Crystal record: Li4AgF5 (I4/mmm)

Li4AgF5 was modelled from Li4AgCl5 (I4/mmm; itself made from LiCl by substitution) by replacing Cl by F.

How was it computed?
We optimised the atoms and lattice with plane-wave PBE in VASP, keeping the symmetry. For comparison we relaxed it with the machine-learned potential PET-MAD-S 1.6.

Computing times, on virtual CPUs of a shared server
Method | k-points | One run
PBE (VASP) | 8×8×8 | 2.1 min on 1 CPU
PET-MAD-S 1.6 | n/a | under 1 s on 1 CPU
One run is the wall time to compute the 10-atom cell from scratch, at fixed geometry with those k-points, plus any analysis of its bands, orbitals and charges, which differs between methods.

A machine-learned potential finds that this structure, once disturbed, distorts and gains at least 80 meV per atom.

Where are the atoms?
The crystal is tetragonal, I4/mmm (No. 139), with a = 3.185 Å, c = 21.855 Å. Its sites are Li 4e (0, 0, 0.2067), 4e (0, 0, 0.3801); F 4e (0, 0, 0.1201), 2b (0, 0, 1/2), 4e (0, 0, 0.2935); Ag 2a (0, 0, 0). Ag has 6 F at 2.25 to 2.62 Å.

What is known of its stability?
At 0 K, PET-MAD-S 1.6 finds it unstable, with imaginary vibration at the zone centre (down to 152i cm⁻¹).

What does the calculation predict?
Band gap (eV): PBE gives 0.47
Formation energy (eV/atom): PBE gives −2.446, PET-MAD-S 1.6 gives −2.652
Volume per atom (Å³): PBE gives 11.09, PET-MAD-S 1.6 gives 10.60
Harmonic-mean electron mass (m_e): PBE gives 0.852
Harmonic-mean hole mass (m_e): PBE gives 1.04

In PBE the gap is indirect; the valence edge is mainly Ag d and F p.